Relaxed structures: CuAgZnSnS4

In CuAgZnSnS4, every Sn atom was replaced by Si, Ti or Ge. Each began in the structure of CuAgZnSnS4, and the atoms and the lattice relaxed within its symmetry.

CuAgZnSnS4 (I-4), relaxed in GAM (VASP):
{"group": "I-4", "cell": {"a": 5.607, "c": 11.651}, "sites": [["Ag", "2d", 0, 0.5, 0.75], ["Cu", "2c", 0, 0.5, 0.25], ["S", "8g", 0.2304, 0.7341, 0.1199], ["Sn", "2b", 0, 0, 0.5], ["Zn", "2a", 0, 0, 0]]}

CuAgZnSnS4 (I-4), relaxed in r2SCAN0 (our DFT code):
{"group": "I-4", "cell": {"a": 5.479, "c": 11.363}, "sites": [["Ag", "2d", 0, 0.5, 0.75], ["Cu", "2c", 0, 0.5, 0.25], ["S", "8g", 0.2294, 0.7372, 0.1216], ["Sn", "2b", 0, 0, 0.5], ["Zn", "2a", 0, 0, 0]]}

CuAgZnSiS4 (I-4), relaxed in r2SCAN (our DFT code):
{"group": "I-4", "cell": {"a": 5.291, "c": 11.029}, "sites": [["Ag", "2d", 0, 0.5, 0.75], ["Cu", "2c", 0, 0.5, 0.25], ["S", "8g", 0.2148, 0.2494, 0.3857], ["Si", "2b", 0, 0, 0.5], ["Zn", "2a", 0, 0, 0]]}

CuAgZnSiS4 (I-4), relaxed in r2SCAN0 (our DFT code):
{"group": "I-4", "cell": {"a": 5.276, "c": 11.135}, "sites": [["Ag", "2d", 0, 0.5, 0.75], ["Cu", "2c", 0, 0.5, 0.25], ["S", "8g", 0.215, 0.247, 0.3874], ["Si", "2b", 0, 0, 0.5], ["Zn", "2a", 0, 0, 0]]}

CuAgZnTiS4 (I-4), relaxed in PBEsol (our DFT code):
{"group": "I-4", "cell": {"a": 5.429, "c": 10.649}, "sites": [["Ag", "2d", 0, 0.5, 0.75], ["Cu", "2c", 0, 0.5, 0.25], ["S", "8g", 0.2285, 0.2636, 0.38], ["Ti", "2b", 0, 0, 0.5], ["Zn", "2a", 0, 0, 0]]}

CuAgZnTiS4 (I-4), relaxed in r2SCAN0 (our DFT code):
{"group": "I-4", "cell": {"a": 5.446, "c": 10.973}, "sites": [["Ag", "2d", 0, 0.5, 0.75], ["Cu", "2c", 0, 0.5, 0.25], ["S", "8g", 0.226, 0.2608, 0.3835], ["Ti", "2b", 0, 0, 0.5], ["Zn", "2a", 0, 0, 0]]}

CuAgZnGeS4 (I-4), relaxed in PBEsol (our DFT code):
{"group": "I-4", "cell": {"a": 5.338, "c": 10.947}, "sites": [["Ag", "2d", 0, 0.5, 0.75], ["Cu", "2c", 0, 0.5, 0.25], ["Ge", "2b", 0, 0, 0.5], ["S", "8g", 0.226, 0.2596, 0.3794], ["Zn", "2a", 0, 0, 0]]}

CuAgZnGeS4 (I-4), relaxed in GAM (VASP):
{"group": "I-4", "cell": {"a": 5.458, "c": 11.496}, "sites": [["Ag", "2d", 0, 0.5, 0.75], ["Cu", "2c", 0, 0.5, 0.25], ["Ge", "2b", 0, 0, 0.5], ["S", "8g", 0.2197, 0.2536, 0.3855], ["Zn", "2a", 0, 0, 0]]}

CuAgZnGeS4 (I-4), relaxed in r2SCAN0 (our DFT code):
{"group": "I-4", "cell": {"a": 5.336, "c": 11.223}, "sites": [["Ag", "2d", 0, 0.5, 0.75], ["Cu", "2c", 0, 0.5, 0.25], ["Ge", "2b", 0, 0, 0.5], ["S", "8g", 0.2226, 0.2549, 0.384], ["Zn", "2a", 0, 0, 0]]}

CuAgZnGeS4 (I-4), held on the lattice of CuAgZnSnS4, relaxed in r2SCAN (our DFT code):
{"group": "I-4", "cell": {"a": 5.504, "c": 11.255}, "sites": [["Ag", "2d", 0, 0.5, 0.75], ["Cu", "2c", 0, 0.5, 0.25], ["Ge", "2b", 0, 0, 0.5], ["S", "8g", 0.2214, 0.2567, 0.3824], ["Zn", "2a", 0, 0, 0]]}

CuAgZnGeS4 (I-4), held on the lattice of CuAgZnSnS4, relaxed in PBEsol (our DFT code):
{"group": "I-4", "cell": {"a": 5.476, "c": 11.089}, "sites": [["Ag", "2d", 0, 0.5, 0.75], ["Cu", "2c", 0, 0.5, 0.25], ["Ge", "2b", 0, 0, 0.5], ["S", "8g", 0.2244, 0.2582, 0.3796], ["Zn", "2a", 0, 0, 0]]}

CuAgZnGeS4 (I-4), held on the lattice of CuAgZnSnS4, relaxed in r2SCAN0 (our DFT code):
{"group": "I-4", "cell": {"a": 5.479, "c": 11.362}, "sites": [["Ag", "2d", 0, 0.5, 0.75], ["Cu", "2c", 0, 0.5, 0.25], ["Ge", "2b", 0, 0, 0.5], ["S", "8g", 0.2208, 0.2525, 0.3851], ["Zn", "2a", 0, 0, 0]]}
